Relaxed structures: SrZrO3

A uniaxial stress strained SrZrO3 along [110]. Positive strain is tensile. Indices refer to the conventional cell of the ordered crystal (I4/mcm). The atoms and the rest of the lattice relaxed, so that the only stress is the imposed one.

SrZrO3 (I4/mcm), -1% uniaxial strain along [110], relaxed in PBE:
{"group": "Fmmm", "cell": {"a": 8.134, "b": 8.228, "c": 8.416}, "sites": [["O", "8f", 0.25, 0.25, 0.25], ["O", "8g", 0.1916, 0, 0.5], ["O", "8h", 0, 0.1903, 0], ["Sr", "8i", 0, 0, 0.2494], ["Zr", "8e", 0.25, 0.25, 0]]}

SrZrO3 (I4/mcm), -2% uniaxial strain along [110], relaxed in PBE:
{"group": "Fmmm", "cell": {"a": 8.052, "b": 8.241, "c": 8.435}, "sites": [["O", "8f", 0.25, 0.25, 0.25], ["O", "8g", 0.1908, 0, 0.5], ["O", "8h", 0, 0.1881, 0], ["Sr", "8i", 0, 0, 0.2489], ["Zr", "8e", 0.25, 0.25, 0]]}

SrZrO3 (I4/mcm), -3% uniaxial strain along [110], relaxed in PBE:
{"group": "Fmmm", "cell": {"a": 7.969, "b": 8.253, "c": 8.455}, "sites": [["O", "8f", 0.25, 0.25, 0.25], ["O", "8g", 0.19, 0, 0.5], ["O", "8h", 0, 0.1857, 0], ["Sr", "8i", 0, 0, 0.2483], ["Zr", "8e", 0.25, 0.25, 0]]}

SrZrO3 (I4/mcm), -3% uniaxial strain along [110], other dimensions held, relaxed in PBE:
{"group": "Fmmm", "cell": {"a": 7.969, "b": 8.216, "c": 8.396}, "sites": [["O", "8f", 0.25, 0.25, 0.25], ["O", "8g", 0.1893, 0, 0.5], ["O", "8h", 0, 0.1855, 0], ["Sr", "8i", 0, 0, 0.2486], ["Zr", "8e", 0.25, 0.25, 0]]}
